Relaxed structures: MgBe2As2

One point defect at a time was put into MgBe2As2: Be vacancy; Be-on-Mg antisite. The perfect cell has 45 atoms. Its lattice was held, and the atoms relaxed.

MgBe2As2 (P-3m1), relaxed in r2SCAN+D3(BJ)-ATM (our DFT code):
{"group": "P-3m1", "cell": {"a": 3.762, "c": 6.379}, "sites": [["As", "2d", "1/3", "2/3", 0.2632], ["Be", "2d", "1/3", "2/3", 0.6249], ["Mg", "1a", 0, 0, 0]]}

A neutral Be vacancy in MgBe2As2 (P-3m1), 45-atom cell, relaxed in r2SCAN (our DFT code):
{"group": "R3m", "cell": {"a": 11.337, "c": 19.253}, "sites": [["As", "3a", 0, 0, 0.311], ["As", "3a", 0, 0, 0.6422], ["As", "3a", 0, 0, 0.9815], ["As", "9b", 0.2187, 0.4375, 0.8037], ["As", "9b", 0.2219, 0.4438, 0.1341], ["As", "9b", 0.2219, 0.4439, 0.4656], ["As", "18c", 0, 0.3323, 0.9764], ["Be", "3a", 0, 0, 0.4301], ["Be", "3a", 0, 0, 0.7617], ["Be", "9b", 0.2189, 0.1094, 0.0198], ["Be", "9b", 0.2218, 0.4436, 0.3469], ["Be", "9b", 0.2218, 0.4437, 0.0142], ["Be", "18c", 0.0027, 0.3348, 0.7621], ["Mg", "9b", 0.107, 0.2139, 0.8891], ["Mg", "9b", 0.108, 0.216, 0.2196], ["Mg", "9b", 0.1093, 0.5547, 0.222]]}

A neutral Be vacancy in MgBe2As2 (P-3m1), 45-atom cell, relaxed in PBEsol (VASP):
{"group": "R3m", "cell": {"a": 11.304, "c": 19.191}, "sites": [["As", "3a", 0, 0, 0.3083], ["As", "3a", 0, 0, 0.6497], ["As", "3a", 0, 0, 0.9777], ["As", "9b", 0.2194, 0.4388, 0.4708], ["As", "9b", 0.2217, 0.4435, 0.8011], ["As", "9b", 0.2219, 0.4437, 0.1322], ["As", "18c", 0.0001, 0.3322, 0.6426], ["Be", "3a", 0, 0, 0.0969], ["Be", "3a", 0, 0, 0.4281], ["Be", "9b", 0.2204, 0.1102, 0.6865], ["Be", "9b", 0.2218, 0.4436, 0.6811], ["Be", "9b", 0.2219, 0.4438, 0.0134], ["Be", "18c", 0.0029, 0.335, 0.4286], ["Mg", "9b", 0.1064, 0.2129, 0.5558], ["Mg", "9b", 0.1084, 0.2168, 0.8868], ["Mg", "9b", 0.1092, 0.5546, 0.8883]]}

A neutral Be vacancy in MgBe2As2 (P-3m1), 45-atom cell, relaxed in LDA (our DFT code):
{"group": "R3m", "cell": {"a": 11.178, "c": 18.979}, "sites": [["As", "3a", 0, 0, 0.311], ["As", "3a", 0, 0, 0.6417], ["As", "3a", 0, 0, 0.983], ["As", "9b", 0.2193, 0.4385, 0.8041], ["As", "9b", 0.2218, 0.4436, 0.1344], ["As", "9b", 0.2219, 0.4438, 0.4656], ["As", "18c", 0, 0.3322, 0.976], ["Be", "3a", 0, 0, 0.4301], ["Be", "3a", 0, 0, 0.7614], ["Be", "9b", 0.2204, 0.1102, 0.0198], ["Be", "9b", 0.2218, 0.4436, 0.0144], ["Be", "9b", 0.2219, 0.4438, 0.3469], ["Be", "18c", 0.0028, 0.335, 0.7619], ["Mg", "9b", 0.1065, 0.213, 0.8892], ["Mg", "9b", 0.1083, 0.2166, 0.22], ["Mg", "9b", 0.1092, 0.5546, 0.2217]]}

A neutral Be vacancy in MgBe2As2 (P-3m1), 45-atom cell, relaxed in r2SCAN+D3(BJ)-ATM (our DFT code):
{"group": "R3m", "cell": {"a": 11.286, "c": 19.138}, "sites": [["As", "3a", 0, 0, 0.3086], ["As", "3a", 0, 0, 0.648], ["As", "3a", 0, 0, 0.9776], ["As", "9b", 0.2192, 0.4385, 0.4705], ["As", "9b", 0.2219, 0.4438, 0.8011], ["As", "9b", 0.2219, 0.4439, 0.1324], ["As", "18c", 0, 0.3323, 0.6429], ["Be", "3a", 0, 0, 0.0969], ["Be", "3a", 0, 0, 0.4284], ["Be", "9b", 0.2189, 0.1094, 0.6863], ["Be", "9b", 0.2218, 0.4436, 0.6809], ["Be", "9b", 0.2218, 0.4437, 0.0135], ["Be", "18c", 0.0028, 0.335, 0.4289], ["Mg", "9b", 0.107, 0.214, 0.5557], ["Mg", "9b", 0.1082, 0.2163, 0.8865], ["Mg", "9b", 0.1093, 0.5547, 0.8886]]}

A neutral Be-on-Mg antisite in MgBe2As2 (P-3m1), 45-atom cell, relaxed in r2SCAN (our DFT code):
45
Lattice="0 -6.5453 -6.4176 5.6684 3.2727 -6.4176 5.6684 -3.2727 6.4176" pbc="T T T"
Be 3.738 -4.371 -8.802
Be 7.5 -4.331 -8.813
Be 5.654 -1.053 -8.802
As 9.356 -5.403 -8.166
As 5.646 -5.44 -8.118
As 3.751 -2.167 -8.081
As 7.533 -2.171 -8.118
As 1.792 -5.454 -8.037
As 5.618 1.174 -8.037
Mg 3.868 -6.505 -6.384
Mg 7.609 -6.53 -6.396
Mg 5.642 -3.259 -6.409
Mg 9.458 -3.326 -6.396
Mg 7.567 -0.098 -6.384
As 3.76 -4.355 -4.708
As 7.529 -4.348 -4.711
As 5.651 -1.08 -4.708
Be 9.441 -5.451 -4.019
Be 1.831 -5.404 -4.031
Be 5.658 -5.445 -3.988
Be 3.768 -2.176 -4.016
Be 7.544 -2.179 -3.988
Be 5.594 1.115 -4.031
Be 1.897 -1.096 -2.506
Be 5.571 -7.628 -2.375
Be 3.763 -4.363 -2.396
Be 7.545 -4.357 -2.395
Be 5.659 -1.079 -2.396
Be 9.391 -1.013 -2.375
As 5.65 -5.437 -1.671
As 3.744 -2.163 -1.688
As 7.533 -2.176 -1.671
Be 1.021 -0.59 -0.411
Mg 5.635 -3.254 0.016
Mg 7.501 -6.547 0.052
Mg 9.42 -3.224 0.052
As 1.8 -1.04 1.609
As 5.632 -7.593 1.747
As 3.766 -4.357 1.719
As 7.533 -4.35 1.688
As 5.655 -1.084 1.719
As 9.392 -1.083 1.747
Be 3.706 -2.14 2.362
Be 5.656 -5.445 2.459
Be 7.543 -2.177 2.459

A neutral Be-on-Mg antisite in MgBe2As2 (P-3m1), 45-atom cell, relaxed in PBEsol (VASP):
45
Lattice="0 -6.5265 -6.3969 5.6521 3.2632 -6.3969 5.6521 -3.2632 6.3969" pbc="T T T"
Be 3.725 -4.364 -8.776
Be 7.481 -4.32 -8.808
Be 5.641 -1.046 -8.776
As 5.633 -5.427 -8.086
As 9.338 -5.392 -8.132
As 3.744 -2.162 -8.056
As 7.516 -2.166 -8.086
As 1.782 -5.428 -8.003
As 5.591 1.17 -8.003
Mg 3.845 -6.49 -6.367
Mg 7.581 -6.512 -6.38
Mg 5.631 -3.252 -6.392
Mg 9.429 -3.311 -6.38
Mg 7.542 -0.086 -6.367
As 3.752 -4.343 -4.697
As 7.51 -4.337 -4.705
As 5.636 -1.08 -4.697
Be 1.835 -5.391 -4.008
Be 5.643 -5.429 -3.973
Be 9.413 -5.435 -4.003
Be 3.753 -2.168 -3.999
Be 7.522 -2.174 -3.973
Be 5.585 1.105 -4.008
Be 1.879 -1.086 -2.483
Be 5.557 -7.598 -2.377
Be 3.754 -4.346 -2.389
Be 7.525 -4.345 -2.396
Be 5.64 -1.08 -2.389
Be 9.358 -1.015 -2.377
As 5.638 -5.419 -1.661
As 3.728 -2.153 -1.677
As 7.511 -2.174 -1.661
Be 0.978 -0.565 -0.391
Mg 5.616 -3.243 0.016
Mg 7.487 -6.52 0.054
Mg 9.388 -3.225 0.054
As 1.798 -1.039 1.608
As 5.621 -7.586 1.727
As 3.759 -4.351 1.708
As 7.508 -4.336 1.682
As 5.647 -1.081 1.708
As 9.379 -1.076 1.727
Be 3.702 -2.138 2.354
Be 5.643 -5.436 2.459
Be 7.529 -2.171 2.459

A neutral Be-on-Mg antisite in MgBe2As2 (P-3m1), 45-atom cell, relaxed in LDA (our DFT code):
45
Lattice="0 -6.4536 -6.3264 5.589 3.2268 -6.3264 5.589 -3.2268 6.3264" pbc="T T T"
Be 3.683 -4.314 -8.678
Be 7.394 -4.27 -8.715
Be 5.577 -1.034 -8.678
As 5.57 -5.366 -7.997
As 9.232 -5.331 -8.046
As 3.702 -2.138 -7.967
As 7.431 -2.142 -7.997
As 1.762 -5.369 -7.915
As 5.53 1.157 -7.915
Mg 3.803 -6.418 -6.297
Mg 7.5 -6.439 -6.31
Mg 9.325 -3.277 -6.31
Mg 5.568 -3.216 -6.321
Mg 7.459 -0.086 -6.297
As 7.426 -4.288 -4.652
As 3.71 -4.295 -4.645
As 5.574 -1.067 -4.645
Be 9.308 -5.375 -3.961
Be 1.814 -5.331 -3.964
Be 3.713 -2.144 -3.955
Be 5.523 1.092 -3.964
Be 5.58 -5.368 -3.929
Be 7.438 -2.15 -3.929
Be 1.86 -1.075 -2.453
Be 5.496 -7.515 -2.351
Be 3.713 -4.299 -2.364
Be 7.441 -4.297 -2.369
Be 5.578 -1.067 -2.364
Be 9.255 -1.004 -2.351
As 3.689 -2.131 -1.66
As 5.575 -5.359 -1.643
As 7.428 -2.15 -1.643
Be 0.963 -0.557 -0.388
Mg 5.555 -3.208 0.016
Mg 7.402 -6.447 0.054
Mg 9.284 -3.188 0.054
As 1.777 -1.027 1.588
As 5.558 -7.498 1.711
As 3.716 -4.302 1.688
As 7.425 -4.288 1.666
As 5.583 -1.069 1.688
As 9.272 -1.066 1.711
Be 3.659 -2.114 2.326
Be 5.579 -5.372 2.433
Be 7.441 -2.147 2.433

A neutral Be-on-Mg antisite in MgBe2As2 (P-3m1), 45-atom cell, relaxed in r2SCAN+D3(BJ)-ATM (our DFT code):
45
Lattice="0 -6.5157 -6.3792 5.6428 3.2579 -6.3792 5.6428 -3.2579 6.3792" pbc="T T T"
Be 7.468 -4.312 -8.765
Be 3.723 -4.351 -8.749
Be 5.629 -1.05 -8.749
As 5.622 -5.416 -8.064
As 9.319 -5.381 -8.11
As 7.501 -2.162 -8.064
As 1.785 -5.428 -7.986
As 3.734 -2.157 -8.03
As 5.592 1.167 -7.986
Mg 7.571 -6.5 -6.36
Mg 9.414 -3.308 -6.36
Mg 5.618 -3.245 -6.371
Mg 3.843 -6.478 -6.348
Mg 7.531 -0.091 -6.348
As 3.743 -4.336 -4.684
As 7.496 -4.329 -4.688
As 5.626 -1.075 -4.684
Be 1.825 -5.38 -4.003
Be 5.633 -5.42 -3.965
Be 9.398 -5.427 -3.996
Be 3.751 -2.166 -3.992
Be 7.51 -2.169 -3.965
Be 5.571 1.108 -4.003
Be 1.887 -1.091 -2.485
Be 5.549 -7.592 -2.363
Be 3.747 -4.343 -2.382
Be 7.511 -4.337 -2.382
Be 5.633 -1.075 -2.382
Be 9.349 -1.011 -2.363
As 5.625 -5.413 -1.658
As 3.728 -2.153 -1.675
As 7.499 -2.167 -1.658
Be 0.992 -0.574 -0.398
Mg 5.61 -3.24 0.015
Mg 7.469 -6.515 0.051
Mg 9.376 -3.212 0.051
As 1.793 -1.036 1.601
As 5.608 -7.563 1.73
As 3.749 -4.338 1.703
As 7.499 -4.331 1.676
As 5.631 -1.079 1.703
As 9.353 -1.077 1.73
Be 3.692 -2.133 2.349
Be 5.631 -5.421 2.443
Be 7.509 -2.167 2.443
